RbRhO2 (R-3m)

The starting structure is a calculated one from the Alexandria database (agm002228270).

Method
VASP relaxed the cell in r2SCAN, with PBE PAW potentials (O, Rb_sv, Rh_pv), a 520 eV cutoff, Gaussian smearing of 0.02 eV. That geometry also served for the hybrid HSE06 (VASP).

Computing times, on virtual CPUs of a shared Intel Xeon server
Method | k-points | One run
r2SCAN (VASP) | 11×11×11 | not given
rSCAN (GPAW) | 11×11×11 | 20 min on 2 CPUs
M11-L (VASP) | 11×11×11 | not given
B1WC (VASP) | 6×6×6 | not given
HSE06 (VASP) | 6×6×6 | not given
PBEsol+DMFT (w2dynamics) | 14×14×14 | not given
One run is the wall time to compute the 4-atom cell from scratch, at fixed geometry with those k-points, plus any analysis of its bands, orbitals and charges, which differs between methods. DMFT's k-points and times are for primitive cells, which can have fewer atoms, and one run covers its bands and all the iterations of its loop.

A mobility here is the drift mobility that phonons alone allow, with no impurities, defects or alloy disorder; a Hall mobility can be 0.6 to 2 times that. It is from the Boltzmann equation at the r2SCAN geometry, with bands fitted to a separate HSE06 run and spin–orbit coupling added. The phonons and couplings are PBEsol's, as the program for them takes no meta-GGA. The phonons are adjusted to match the speeds of sound and zone-centre vibrations of r2SCAN (VASP), and PBEsol's permittivity is lowered by a rule tuned to measured ones. In tests with r2SCAN the mobility was 0.7 to 1.2 times the highest measured one for the purest crystals (Si, Ge, GaAs and InP). Across 33 crystals this ratio was typically 1.3, as it was with PBEsol, and between 0.8 and 5 in four cases out of five. A change of under about 10% can be numerical. For electrons, two kinds of valley lie so close in energy that HSE06's usual error could change the mobility greatly.

Structure
data_RbRhO2
_symmetry_space_group_name_H-M 'R-3m'
_symmetry_Int_Tables_number 166
_cell_length_a 3.243
_cell_length_b 3.243
_cell_length_c 17.873
_cell_angle_alpha 90
_cell_angle_beta 90
_cell_angle_gamma 120
loop_
_atom_site_label
_atom_site_fract_x
_atom_site_fract_y
_atom_site_fract_z
O1 0 0 0.2193
Rb1 0 0 0
Rh1 0 0 0.5

Stability
At 0 K, r2SCAN finds no imaginary vibration at the zone centre.

Properties
Band gap (eV): r2SCAN gives 1.66, HSE06 gives 3.16
Formation energy (eV/atom): r2SCAN gives −1.220
Volume per atom (Å³): r2SCAN gives 13.57
Electron mobility at 300 K (mean over directions), in cm²/(V s): r2SCAN gives 15

In r2SCAN the gap is indirect; the valence edge is mainly Rh d and O p; the conduction edge is mainly Rh d. Dynamical mean-field theory (PBEsol+DMFT in w2dynamics; U = 4.5 eV and J = 0.67 eV on Rh d; a static U of 8 eV on O p) describes the paramagnet at 600 K. Such results depend on U and J, and a gap is typically 0.6 eV off. The paramagnet is an insulator, whose states are 74% Rh d just below the gap and 74% just above. It has a gap of about 1.9 eV and no large unscreened d moment.